Crystal record: ScHf4Tl5 (P4/mmm)

ScHf4Tl5 was modelled from ScTi4In5 (P4/mmm) by replacing In by Tl, then replacing Ti by Hf.

We optimised the atoms and lattice with plane-wave PBEsol in Quantum ESPRESSO, keeping the symmetry. We then ran r2SCAN (VASP) on the result. For comparison we relaxed it with the machine-learned potential PET-OMat-S.

Computing times, on virtual CPUs of a shared Intel Xeon server
Method | k-points | One run
PBEsol (Quantum ESPRESSO) | 10×10×2 | 4.8 min on 8 CPUs
r2SCAN (VASP) | 10×10×2 | not given
TM (VASP) | 10×10×2 | not given
PET-OMat-S | n/a | under 1 s on 1 CPU
One run is the wall time to compute the 10-atom cell from scratch, at fixed geometry with those k-points, plus any analysis of its bands, orbitals and charges, which differs between methods.

The density of states is a broadened average over interpolated bands, and can be 20% or more from the value at the Fermi level itself.

The crystal is tetragonal (P4/mmm). Its primitive cell in fractional coordinates:
a, b, c = 3.155, 3.155, 21.597 Å; α, β, γ = 90°, 90°, 90°
Sc 0 0 0
Hf 0 0 0.2004
Hf 0 0 0.7996
Hf 0 0 0.3998
Hf 0 0 0.6002
Tl 0.5 0.5 0.5
Tl 0.5 0.5 0.0994
Tl 0.5 0.5 0.9006
Tl 0.5 0.5 0.3001
Tl 0.5 0.5 0.6999

At 0 K, PET-OMat-S finds no imaginary vibration in a supercell of 40 atoms.

Formation energy (eV/atom): PBEsol gives −0.054, PET-OMat-S gives 0.048
Volume per atom (Å³): PBEsol gives 21.50, PET-OMat-S gives 22.62
Bulk modulus (GPa): PET-OMat-S gives 82
Density of states at E_F (states/eV per atom): PBEsol gives 0.75, r2SCAN gives 0.66

It has no band gap in PBEsol, and the states at the Fermi level are mainly Hf d and Sc d.